Tetragonal YIr4Ge6 from first principles

The starting structure is a calculated one from the Alexandria database (agm002339528).

r2SCAN: meta-GGA DFT (our DFT code), gave the structure
HSE06: hybrid DFT (our DFT code), at the r2SCAN geometry
PBEsol: plane-wave DFT (our DFT code), relaxed for itself
PET-OMat-S: machine-learned potential, relaxed for itself

Computing times, on virtual CPUs of a shared AMD EPYC server
Method | k-points | One run
r2SCAN (our DFT code) | 7×7×7 | 2 min on 1 CPU
r2SCAN (VASP) | 7×7×7 | not given
PBEsol (our DFT code) | 7×7×7 | 93 s on 1 CPU
HSE06 (our DFT code) | 7×7×7 | 2.4 min on 12 CPUs
HISS (our DFT code) | 7×7×7 | 2.3 min on 12 CPUs
PET-OMat-S | n/a | under 1 s on 1 CPU
One run is the wall time to compute the 11-atom cell from scratch, at fixed geometry with those k-points, plus any analysis of its bands, orbitals and charges, which differs between methods.

HSE06 tends to make a metal's bands too wide and its moments too large, so a GGA is often nearer to measurement. The density of states is a broadened average over interpolated bands, and can be 20% or more from the value at the Fermi level itself.

data_YIr4Ge6
_symmetry_space_group_name_H-M 'I-42m'
_symmetry_Int_Tables_number 121
_cell_length_a 6.605
_cell_length_b 6.605
_cell_length_c 8.956
_cell_angle_alpha 90
_cell_angle_beta 90
_cell_angle_gamma 90
loop_
_atom_site_label
_atom_site_fract_x
_atom_site_fract_y
_atom_site_fract_z
Ge1 0 0.5 0
Ge2 0.165 0.165 0.3033
Y1 0 0 0
Ir1 0.3133 0.3133 0.0849

Property | r2SCAN | HSE06 | PBEsol | PET-OMat-S
Formation energy (eV/atom) | −0.522 | n/a | −0.513 | −0.476
Volume per atom (Å³) | 17.76 | n/a | 17.58 | 18.22
Bulk modulus (GPa) | n/a | n/a | 169 | 146
Density of states within 0.4 eV of E_F (states/eV per atom) | 0.27 | 0.21 | 0.31 | n/a
Shear modulus (GPa) | n/a | n/a | 72 | 62
Debye temperature from elasticity (K) | n/a | n/a | 326 | 304
Highest phonon at Γ (cm⁻¹) | n/a | n/a | 297 | 280

It has no band gap in r2SCAN, and the states at the Fermi level are mainly Ge p and Ir d. It has none in HSE06 or HISS either.

At 0 K, PBEsol finds no imaginary vibration at the zone centre.